Relaxed structures: La2CdZnAs2O2

In La2CdZnAs2O2, every As atom was replaced by P, Sb or Bi. Each began in the structure of La2CdZnAs2O2, and the atoms and the lattice relaxed within its symmetry.

La2CdZnAs2O2 (P-4m2), relaxed in BEEF-vdW (VASP):
{"group": "P-4m2", "cell": {"a": 4.209, "c": 9.296}, "sites": [["As", "2g", 0, 0.5, 0.8149], ["Cd", "1a", 0, 0, 0], ["La", "2g", 0, 0.5, 0.3723], ["O", "1c", 0.5, 0.5, 0.5], ["O", "1d", 0, 0, 0.5], ["Zn", "1b", 0.5, 0.5, 0]]}

La2CdZnAs2O2 (P-4m2), relaxed in HSE06 (VASP):
{"group": "P-4m2", "cell": {"a": 4.163, "c": 9.231}, "sites": [["As", "2g", 0, 0.5, 0.8186], ["Cd", "1a", 0, 0, 0], ["La", "2g", 0, 0.5, 0.3731], ["O", "1c", 0.5, 0.5, 0.5], ["O", "1d", 0, 0, 0.5], ["Zn", "1b", 0.5, 0.5, 0]]}

La2CdZnP2O2 (P-4m2), relaxed in BEEF-vdW (VASP):
{"group": "P-4m2", "cell": {"a": 4.145, "c": 9.09}, "sites": [["Cd", "1a", 0, 0, 0], ["La", "2g", 0, 0.5, 0.3667], ["O", "1c", 0.5, 0.5, 0.5], ["O", "1d", 0, 0, 0.5], ["P", "2g", 0, 0.5, 0.8225], ["Zn", "1b", 0.5, 0.5, 0]]}

La2CdZnP2O2 (P-4m2), relaxed in HSE06 (VASP):
{"group": "P-4m2", "cell": {"a": 4.107, "c": 9.053}, "sites": [["Cd", "1a", 0, 0, 0], ["La", "2g", 0, 0.5, 0.368], ["O", "1c", 0.5, 0.5, 0.5], ["O", "1d", 0, 0, 0.5], ["P", "2g", 0, 0.5, 0.8252], ["Zn", "1b", 0.5, 0.5, 0]]}

La2CdZnSb2O2 (P-4m2), relaxed in BEEF-vdW (VASP):
{"group": "P-4m2", "cell": {"a": 4.332, "c": 9.817}, "sites": [["Cd", "1a", 0, 0, 0], ["La", "2g", 0, 0.5, 0.3849], ["O", "1c", 0.5, 0.5, 0.5], ["O", "1d", 0, 0, 0.5], ["Sb", "2g", 0, 0.5, 0.8081], ["Zn", "1b", 0.5, 0.5, 0]]}

La2CdZnSb2O2 (P-4m2), relaxed in HSE06 (VASP):
{"group": "P-4m2", "cell": {"a": 4.288, "c": 9.714}, "sites": [["Cd", "1a", 0, 0, 0], ["La", "2g", 0, 0.5, 0.3854], ["O", "1c", 0.5, 0.5, 0.5], ["O", "1d", 0, 0, 0.5], ["Sb", "2g", 0, 0.5, 0.811], ["Zn", "1b", 0.5, 0.5, 0]]}

La2CdZnBi2O2 (P-4m2), unstable to distortion according to a learned potential, relaxed in BEEF-vdW (VASP):
{"group": "P-4m2", "cell": {"a": 4.38, "c": 10.066}, "sites": [["Bi", "2g", 0, 0.5, 0.8031], ["Cd", "1a", 0, 0, 0], ["La", "2g", 0, 0.5, 0.3896], ["O", "1c", 0.5, 0.5, 0.5], ["O", "1d", 0, 0, 0.5], ["Zn", "1b", 0.5, 0.5, 0]]}

La2CdZnBi2O2 (P-4m2), unstable to distortion according to a learned potential, relaxed in HSE06 (VASP):
{"group": "P-4m2", "cell": {"a": 4.328, "c": 9.904}, "sites": [["Bi", "2g", 0, 0.5, 0.8061], ["Cd", "1a", 0, 0, 0], ["La", "2g", 0, 0.5, 0.3893], ["O", "1c", 0.5, 0.5, 0.5], ["O", "1d", 0, 0, 0.5], ["Zn", "1b", 0.5, 0.5, 0]]}

La2CdZnP2O2 (P-4m2), held on the lattice of La2CdZnAs2O2, relaxed in PBEsol (VASP):
{"group": "P-4m2", "cell": {"a": 4.126, "c": 9.032}, "sites": [["Cd", "1a", 0, 0, 0], ["La", "2g", 0, 0.5, 0.3679], ["O", "1c", 0.5, 0.5, 0.5], ["O", "1d", 0, 0, 0.5], ["P", "2g", 0, 0.5, 0.8244], ["Zn", "1b", 0.5, 0.5, 0]]}

La2CdZnP2O2 (P-4m2), held on the lattice of La2CdZnAs2O2, relaxed in BEEF-vdW (VASP):
{"group": "P-4m2", "cell": {"a": 4.209, "c": 9.295}, "sites": [["Cd", "1a", 0, 0, 0], ["La", "2g", 0, 0.5, 0.3707], ["O", "1c", 0.5, 0.5, 0.5], ["O", "1d", 0, 0, 0.5], ["P", "2g", 0, 0.5, 0.8257], ["Zn", "1b", 0.5, 0.5, 0]]}

La2CdZnP2O2 (P-4m2), held on the lattice of La2CdZnAs2O2, relaxed in HSE06 (VASP):
{"group": "P-4m2", "cell": {"a": 4.163, "c": 9.229}, "sites": [["Cd", "1a", 0, 0, 0], ["La", "2g", 0, 0.5, 0.3714], ["O", "1c", 0.5, 0.5, 0.5], ["O", "1d", 0, 0, 0.5], ["P", "2g", 0, 0.5, 0.8281], ["Zn", "1b", 0.5, 0.5, 0]]}
